Relaxed structures: WO3

In WO3, one W atom in 8 (site 1 of 2) was replaced by V, Mo or Ta. All runs used one cell of 32 atoms, in which the atoms and the lattice relaxed.

V substituting for W (site 1 of 2) in WO3 (P21/c), 1 in 8, spin-polarized, relaxed in PBEsol (doubtful: the cells may differ in a second way, such as a distortion that only some of them made, so their differences needn't come from the stated change):
32
Lattice="0.0024 -7.4533 -0.0023 -7.6483 0.0024 -0.0129 0.0116 -0.0023 -7.6519" pbc="T T T"
O -3.849 -1.834 -7.591
O -7.579 -1.66 -7.596
V -4.091 -5.71 -6.015
W -0.227 -5.595 -5.946
O 0.008 -3.709 -5.917
O -3.852 -7.433 -5.759
O -5.761 -5.6 -5.832
O -1.98 -5.573 -5.825
O -3.837 -3.74 -5.742
O -1.869 -1.852 -5.725
W -3.67 -1.956 -5.562
O -5.704 -1.838 -5.635
O -0.011 -7.434 -5.548
W -7.499 -1.865 -5.532
O -3.834 -5.568 -3.895
O -0.01 -5.398 -3.891
O -0.017 -2.041 -3.755
O -3.754 -1.857 -3.759
W -7.527 -5.649 -2.136
W -3.692 -5.56 -2.144
O -0.211 -0.011 -2.103
O -5.741 -5.767 -2.006
O -1.905 -5.377 -1.974
O -3.652 -7.434 -1.912
O -4.042 -3.708 -1.892
O -5.715 -1.656 -1.906
O -1.893 -2.038 -1.793
O -7.47 -3.726 -1.732
W -7.477 -1.89 -1.707
W -3.669 -1.864 -1.725
O -0.058 -5.762 -0.072
O -3.91 -5.601 -0.036

V substituting for W (site 1 of 2) in WO3 (P21/c), 1 in 8, spin-polarized, relaxed in r2SCAN (doubtful: the cells may differ in a second way, such as a distortion that only some of them made, so their differences needn't come from the stated change):
32
Lattice="0.0099 -7.3901 -0.0081 -7.6532 0.0101 -0.0148 0.0097 -0.0083 -7.6528" pbc="T T T"
O -4.01 -1.811 -7.585
O -7.416 -1.592 -7.604
V -4.116 -5.625 -6.037
W -0.24 -5.557 -5.988
O -7.626 -3.671 -6.001
O -1.98 -5.522 -5.889
O -1.864 -1.849 -5.873
O -3.84 -7.377 -5.752
O -5.766 -5.562 -5.798
O -3.852 -3.705 -5.763
O -0.026 -7.382 -5.504
W -7.488 -1.855 -5.493
W -3.63 -1.914 -5.544
O -5.708 -1.827 -5.458
O -3.784 -5.515 -3.909
O -0.051 -5.308 -3.902
O -0.163 -2.095 -3.756
O -3.584 -1.863 -3.757
W -7.515 -5.58 -2.174
W -3.67 -5.502 -2.169
O -5.751 -5.767 -2.079
O -5.721 -1.599 -2.056
O -0.271 -0.018 -2.143
O -3.609 -7.375 -1.92
O -1.913 -5.282 -1.943
O -4.102 -3.673 -1.904
O -7.43 -3.689 -1.701
W -3.658 -1.851 -1.677
W -7.443 -1.838 -1.699
O -1.904 -2.065 -1.612
O -0.023 -5.775 -0.084
O -3.972 -5.558 -0.048

Mo substituting for W (site 1 of 2) in WO3 (P21/c), 1 in 8, relaxed in PBEsol (doubtful: the cells may differ in a second way, such as a distortion that only some of them made, so their differences needn't come from the stated change):
32
Lattice="-0.0001 -7.4619 0.0022 -7.6414 -0.0001 0.0344 0.0589 0.0022 -7.6396" pbc="T T T"
O -7.552 -5.764 -7.562
O -3.774 -2.049 -7.581
Mo -3.993 -5.681 -5.925
O -0.137 -3.731 -5.921
W -7.423 -1.919 -5.881
O -3.992 -0.007 -5.926
O -1.906 -5.797 -5.713
O -5.714 -5.383 -5.708
O -5.645 -2.053 -5.72
O -1.829 -1.655 -5.707
W -0.151 -5.653 -5.541
O -3.562 -3.751 -5.499
W -3.586 -1.953 -5.522
O -7.4 0.002 -5.504
O 0.016 -2.036 -3.857
O -3.767 -5.794 -3.84
O 0.011 -5.395 -3.778
O -3.782 -1.658 -3.765
O -0.18 -7.419 -2.102
W -3.617 -5.653 -2.083
O -3.998 -3.732 -2.073
W -0.173 -1.783 -2.097
O -5.675 -5.766 -1.869
O -1.855 -5.394 -1.9
O -1.934 -2.037 -1.92
O -5.755 -1.663 -1.868
O -3.614 -7.46 -1.694
W -7.437 -5.514 -1.685
O -7.429 -3.688 -1.677
W -3.993 -1.918 -1.719
O -3.845 -5.386 -0.009
O -7.63 -1.665 -0.004

Mo substituting for W (site 1 of 2) in WO3 (P21/c), 1 in 8, relaxed in r2SCAN (doubtful: the cells may differ in a second way, such as a distortion that only some of them made, so their differences needn't come from the stated change):
32
Lattice="-0.0456 -7.3738 0.0458 -7.6429 -0.0469 0.0658 0.0906 0.0472 -7.5803" pbc="T T T"
O -3.621 -2.075 -7.499
O -7.356 -5.777 -7.443
O -0.185 -3.655 -5.923
O -4.03 0.003 -5.928
O -1.909 -5.771 -5.83
Mo -4.052 -5.582 -5.82
O -5.631 -2.097 -5.783
W -7.389 -1.885 -5.81
W -0.207 -5.532 -5.478
O -1.815 -1.556 -5.504
O -5.719 -5.262 -5.407
W -3.553 -1.902 -5.431
O -7.362 -7.383 -5.315
O -3.492 -3.697 -5.348
O -3.575 -5.801 -3.753
O -0.214 -5.25 -3.722
O -7.49 -2.117 -3.749
O -3.912 -1.563 -3.713
O -0.28 -7.33 -2.109
O -4.066 -3.696 -2.098
W -0.197 -1.785 -2.091
O -5.706 -5.786 -1.988
W -3.597 -5.567 -2.01
O -1.941 -2.077 -2.03
W -4.017 -1.879 -1.659
O -5.764 -1.612 -1.676
W -7.419 -5.52 -1.616
O -1.886 -5.277 -1.649
O -7.391 -3.692 -1.551
O -3.613 -7.377 -1.541
O -4.085 -5.268 0.046
O -0.135 -1.582 -0.025
